Relaxed structures: Rb2ZnO2

In Rb2ZnO2, every Zn atom was replaced by Be, Mg or Cd. Each began in the structure of Rb2ZnO2, and the atoms and the lattice relaxed within its symmetry.

Rb2ZnO2 (Ibam), relaxed in AM05 (VASP):
{"group": "Ibam", "cell": {"a": 6.336, "b": 11.014, "c": 5.478}, "sites": [["O", "8j", 0.172, 0.0919, 0.5], ["Rb", "8j", 0.1524, 0.3481, 0.5], ["Zn", "4a", 0, 0, 0.25]]}

Rb2ZnO2 (Ibam), relaxed in BEEF-vdW (VASP):
{"group": "Ibam", "cell": {"a": 6.507, "b": 11.149, "c": 5.623}, "sites": [["O", "8j", 0.1715, 0.0915, 0.5], ["Rb", "8j", 0.1491, 0.3475, 0.5], ["Zn", "4a", 0, 0, 0.25]]}

Rb2ZnO2 (Ibam), relaxed in r2SCAN+D3(BJ) (our DFT code):
{"group": "Ibam", "cell": {"a": 6.173, "b": 10.967, "c": 5.447}, "sites": [["O", "8j", 0.1743, 0.0922, 0.5], ["Rb", "8j", 0.1471, 0.3467, 0.5], ["Zn", "4a", 0, 0, 0.25]]}

Rb2ZnO2 (Ibam), relaxed in r2SCANh (our DFT code):
{"group": "Ibam", "cell": {"a": 6.228, "b": 11.0, "c": 5.455}, "sites": [["O", "8j", 0.1724, 0.0917, 0.5], ["Rb", "8j", 0.1487, 0.3469, 0.5], ["Zn", "4a", 0, 0, 0.25]]}

Rb2ZnO2 (Ibam), relaxed in HSE06 (our DFT code):
{"group": "Ibam", "cell": {"a": 6.345, "b": 10.982, "c": 5.487}, "sites": [["O", "8j", 0.1711, 0.0916, 0.5], ["Rb", "8j", 0.1497, 0.3475, 0.5], ["Zn", "4a", 0, 0, 0.25]]}

Rb2ZnO2 (Ibam), relaxed in LDA (CP2K):
{"group": "Ibam", "cell": {"a": 6.059, "b": 10.831, "c": 5.412}, "sites": [["O", "8j", 0.1765, 0.0926, 0.5], ["Rb", "8j", 0.1455, 0.3469, 0.5], ["Zn", "4a", 0, 0, 0.25]]}

Rb2BeO2 (Ibam), relaxed in PBEsol (our DFT code):
{"group": "Ibam", "cell": {"a": 6.61, "b": 11.041, "c": 4.621}, "sites": [["Be", "4a", 0, 0, 0.25], ["O", "8j", 0.1318, 0.0798, 0.5], ["Rb", "8j", 0.1901, 0.3524, 0.5]]}

Rb2BeO2 (Ibam), relaxed in AM05 (VASP):
{"group": "Ibam", "cell": {"a": 6.816, "b": 11.339, "c": 4.628}, "sites": [["Be", "4a", 0, 0, 0.25], ["O", "8j", 0.1281, 0.078, 0.5], ["Rb", "8j", 0.2004, 0.3548, 0.5]]}

Rb2BeO2 (Ibam), relaxed in BEEF-vdW (VASP):
{"group": "Ibam", "cell": {"a": 6.875, "b": 11.427, "c": 4.7}, "sites": [["Be", "4a", 0, 0, 0.25], ["O", "8j", 0.1282, 0.0776, 0.5], ["Rb", "8j", 0.1929, 0.3547, 0.5]]}

Rb2BeO2 (Ibam), relaxed in r2SCANh (our DFT code):
{"group": "Ibam", "cell": {"a": 6.598, "b": 11.059, "c": 4.627}, "sites": [["Be", "4a", 0, 0, 0.25], ["O", "8j", 0.1316, 0.0792, 0.5], ["Rb", "8j", 0.1869, 0.3516, 0.5]]}

Rb2BeO2 (Ibam), relaxed in HSE06 (our DFT code):
{"group": "Ibam", "cell": {"a": 6.771, "b": 11.269, "c": 4.612}, "sites": [["Be", "4a", 0, 0, 0.25], ["O", "8j", 0.1284, 0.0779, 0.5], ["Rb", "8j", 0.1968, 0.3542, 0.5]]}

Rb2MgO2 (Ibam), relaxed in PBEsol (our DFT code):
{"group": "Ibam", "cell": {"a": 6.254, "b": 10.855, "c": 5.504}, "sites": [["Mg", "4a", 0, 0, 0.25], ["O", "8j", 0.1723, 0.0915, 0.5], ["Rb", "8j", 0.1372, 0.3452, 0.5]]}

Rb2MgO2 (Ibam), relaxed in AM05 (VASP):
{"group": "Ibam", "cell": {"a": 6.369, "b": 10.936, "c": 5.521}, "sites": [["Mg", "4a", 0, 0, 0.25], ["O", "8j", 0.1692, 0.091, 0.5], ["Rb", "8j", 0.1412, 0.3455, 0.5]]}

Rb2MgO2 (Ibam), relaxed in BEEF-vdW (VASP):
{"group": "Ibam", "cell": {"a": 6.576, "b": 11.104, "c": 5.59}, "sites": [["Mg", "4a", 0, 0, 0.25], ["O", "8j", 0.165, 0.0902, 0.5], ["Rb", "8j", 0.1437, 0.3454, 0.5]]}

Rb2MgO2 (Ibam), relaxed in r2SCANh (our DFT code):
{"group": "Ibam", "cell": {"a": 6.269, "b": 10.95, "c": 5.479}, "sites": [["Mg", "4a", 0, 0, 0.25], ["O", "8j", 0.1693, 0.0909, 0.5], ["Rb", "8j", 0.1401, 0.3449, 0.5]]}

Rb2MgO2 (Ibam), relaxed in HSE06 (our DFT code):
{"group": "Ibam", "cell": {"a": 6.368, "b": 10.946, "c": 5.496}, "sites": [["Mg", "4a", 0, 0, 0.25], ["O", "8j", 0.1676, 0.0908, 0.5], ["Rb", "8j", 0.1425, 0.3454, 0.5]]}

Rb2CdO2 (Ibam), unstable to distortion according to a learned potential, relaxed in PBEsol (our DFT code):
{"group": "Ibam", "cell": {"a": 6.454, "b": 10.743, "c": 6.033}, "sites": [["Cd", "4a", 0, 0, 0.25], ["O", "8j", 0.1977, 0.0955, 0.5], ["Rb", "8j", 0.1225, 0.3465, 0.5]]}

Rb2CdO2 (Ibam), unstable to distortion according to a learned potential, relaxed in AM05 (VASP):
{"group": "Ibam", "cell": {"a": 6.519, "b": 10.848, "c": 6.099}, "sites": [["Cd", "4a", 0, 0, 0.25], ["O", "8j", 0.196, 0.0953, 0.5], ["Rb", "8j", 0.1233, 0.3466, 0.5]]}

Rb2CdO2 (Ibam), unstable to distortion according to a learned potential, relaxed in BEEF-vdW (VASP):
{"group": "Ibam", "cell": {"a": 6.685, "b": 11.036, "c": 6.246}, "sites": [["Cd", "4a", 0, 0, 0.25], ["O", "8j", 0.196, 0.0951, 0.5], ["Rb", "8j", 0.1211, 0.3457, 0.5]]}

Rb2CdO2 (Ibam), unstable to distortion according to a learned potential, relaxed in r2SCAN+D3(BJ) (our DFT code):
{"group": "Ibam", "cell": {"a": 6.449, "b": 10.819, "c": 5.988}, "sites": [["Cd", "4a", 0, 0, 0.25], ["O", "8j", 0.1976, 0.0965, 0.5], ["Rb", "8j", 0.1235, 0.3465, 0.5]]}

Rb2CdO2 (Ibam), unstable to distortion according to a learned potential, relaxed in r2SCANh (our DFT code):
{"group": "Ibam", "cell": {"a": 6.456, "b": 10.854, "c": 6.028}, "sites": [["Cd", "4a", 0, 0, 0.25], ["O", "8j", 0.1951, 0.096, 0.5], ["Rb", "8j", 0.1234, 0.3465, 0.5]]}

Rb2CdO2 (Ibam), unstable to distortion according to a learned potential, relaxed in HSE06 (our DFT code):
{"group": "Ibam", "cell": {"a": 6.501, "b": 10.84, "c": 6.104}, "sites": [["Cd", "4a", 0, 0, 0.25], ["O", "8j", 0.1931, 0.0951, 0.5], ["Rb", "8j", 0.1214, 0.3462, 0.5]]}

Rb2CdO2 (Ibam), unstable to distortion according to a learned potential, relaxed in LDA (CP2K):
{"group": "Ibam", "cell": {"a": 6.399, "b": 10.565, "c": 5.983}, "sites": [["Cd", "4a", 0, 0, 0.25], ["O", "8j", 0.2008, 0.0959, 0.5], ["Rb", "8j", 0.1194, 0.3466, 0.5]]}

Rb2CdO2 (Ibam), held on the lattice of Rb2ZnO2, relaxed in r2SCAN (our DFT code):
{"group": "Ibam", "cell": {"a": 6.244, "b": 11.026, "c": 5.468}, "sites": [["Cd", "4a", 0, 0, 0.25], ["O", "8j", 0.207, 0.1029, 0.5], ["Rb", "8j", 0.1337, 0.3449, 0.5]]}

Rb2CdO2 (Ibam), held on the lattice of Rb2ZnO2, relaxed in PBEsol (our DFT code):
{"group": "Ibam", "cell": {"a": 6.221, "b": 10.918, "c": 5.452}, "sites": [["Cd", "4a", 0, 0, 0.25], ["O", "8j", 0.2091, 0.1029, 0.5], ["Rb", "8j", 0.1328, 0.3452, 0.5]]}

Rb2CdO2 (Ibam), held on the lattice of Rb2ZnO2, relaxed in AM05 (VASP):
{"group": "Ibam", "cell": {"a": 6.341, "b": 11.014, "c": 5.476}, "sites": [["Cd", "4a", 0, 0, 0.25], ["O", "8j", 0.2081, 0.1027, 0.5], ["Rb", "8j", 0.133, 0.3459, 0.5]]}

Rb2CdO2 (Ibam), held on the lattice of Rb2ZnO2, relaxed in BEEF-vdW (VASP):
{"group": "Ibam", "cell": {"a": 6.508, "b": 11.149, "c": 5.623}, "sites": [["Cd", "4a", 0, 0, 0.25], ["O", "8j", 0.2074, 0.1021, 0.5], ["Rb", "8j", 0.1312, 0.3458, 0.5]]}

Rb2CdO2 (Ibam), held on the lattice of Rb2ZnO2, relaxed in r2SCANh (our DFT code):
{"group": "Ibam", "cell": {"a": 6.227, "b": 11.0, "c": 5.456}, "sites": [["Cd", "4a", 0, 0, 0.25], ["O", "8j", 0.2061, 0.1029, 0.5], ["Rb", "8j", 0.1337, 0.3449, 0.5]]}

Rb2CdO2 (Ibam), held on the lattice of Rb2ZnO2, relaxed in HSE06 (our DFT code):
{"group": "Ibam", "cell": {"a": 6.346, "b": 10.984, "c": 5.486}, "sites": [["Cd", "4a", 0, 0, 0.25], ["O", "8j", 0.2047, 0.102, 0.5], ["Rb", "8j", 0.1318, 0.3456, 0.5]]}
